CaInN (P4/nmm)

The starting structure is a calculated one, made by putting other elements into a structure from the Materials Project or the Crystallography Open Database and relaxing it with the learned potential PET-OMat.

How was it computed?
The geometry is from r2SCAN (our DFT code, 500 eV cutoff) under symmetry constraints. Values from PBEsol (our DFT code), the machine-learned potential PET-OMat-S and r2SCAN+D3(BJ) (our DFT code) follow a separate relaxation.

Computing times, on virtual CPUs of a shared Intel Xeon server
Method | k-points | One run
r2SCAN (our DFT code) | 11×11×5 | 48 s on 1 CPU
r2SCAN (VASP) | 11×11×5 | not given
PBEsol (our DFT code) | 11×11×5 | 36 s on 1 CPU
r2SCAN+D3(BJ) (our DFT code) | 11×11×5 | 29 s on 1 CPU
MS0 (VASP) | 11×11×5 | not given
HSE06 (our DFT code) | 10×10×5 | 65 s on 6 CPUs
PET-OMat-S | n/a | under 1 s on 1 CPU
One run is the wall time to compute the 6-atom cell from scratch, at fixed geometry with those k-points, plus any analysis of its bands, orbitals and charges, which differs between methods.

The density of states is a broadened average over interpolated bands, and can be 20% or more from the value at the Fermi level itself.

Where are the atoms?
The crystal is tetragonal (P4/nmm). Its primitive cell in POSCAR format:
CaInN
1.0
3.653 0 0
0 3.653 0
0 0 8.208
N Ca In
2 2 2
Direct
0.5 0 0.8456
0 0.5 0.1544
0.5 0 0.1328
0 0.5 0.8672
0.5 0 0.5935
0 0.5 0.4065

What is known of its stability?
At 0 K, PBEsol finds no imaginary vibration at the zone centre.

What does the calculation predict?
Formation energy (eV/atom): r2SCAN gives −0.688, PBEsol gives −0.612, PET-OMat-S gives −0.562, r2SCAN+D3(BJ) gives −0.746
Volume per atom (Å³): r2SCAN gives 18.25, PBEsol gives 17.84, PET-OMat-S gives 18.75, r2SCAN+D3(BJ) gives 17.94
Bulk modulus (GPa): PBEsol gives 77, PET-OMat-S gives 69
Density of states at E_F (states/eV per atom): r2SCAN gives 0.12, PBEsol gives 0.12, r2SCAN+D3(BJ) gives 0.12
Highest phonon at Γ (cm⁻¹): PBEsol gives 634, PET-OMat-S gives 626

It has no band gap in r2SCAN, and the states at the Fermi level are mainly In p and N p. It has none in HSE06 either.